Crystal record: Ru4CoPt3Al8 (I4/mmm)

Ru4CoPt3Al8 was modelled from RuPtAl2 (P4/mmm) by replacing 25% of the Pt by Ni in an ordered pattern, then replacing Ni by Co.

How was it computed?
r2SCAN: meta-GGA DFT (VASP), gave the structure
PET-OMat-S: machine-learned potential, relaxed for itself

Computing times, on virtual CPUs of a shared Intel Xeon server
Method | k-points | One run
r2SCAN (VASP) | 6×6×6 | 3.2 min on 12 CPUs
r2SCAN-L (VASP) | 6×6×6 | 3.1 min on 6 CPUs
PET-OMat-S | n/a | under 1 s on 1 CPU
One run is the wall time to compute the 16-atom cell from scratch, at fixed geometry with those k-points, plus any analysis of its bands, orbitals and charges, which differs between methods.

The properties listed below are for a state with no moment on Co. The density of states is a broadened average over interpolated bands, and can be 20% or more from the value at the Fermi level itself.

Where are the atoms?
data_Ru4CoPt3Al8
_symmetry_space_group_name_H-M 'I4/mmm'
_symmetry_Int_Tables_number 139
_cell_length_a 8.335
_cell_length_b 8.335
_cell_length_c 6.114
_cell_angle_alpha 90
_cell_angle_beta 90
_cell_angle_gamma 90
loop_
_atom_site_label
_atom_site_fract_x
_atom_site_fract_y
_atom_site_fract_z
Al1 0 0.2445 0.2416
Ru1 0.2506 0.2506 0
Co1 0 0 0
Pt1 0 0.5 0
Pt2 0 0 0.5

What is known of its stability?
At 0 K, PET-OMat-S finds no imaginary vibration at the zone centre.

What does the calculation predict?
Property | r2SCAN | PET-OMat-S
Formation energy (eV/atom) | −0.948 | −0.856
Volume per atom (Å³) | 13.27 | 13.58
Bulk modulus (GPa) | n/a | 191
Density of states within 0.4 eV of E_F (states/eV per atom) | 0.17 | n/a

It has no band gap in r2SCAN, and the states at the Fermi level are mainly Ru d and Co d.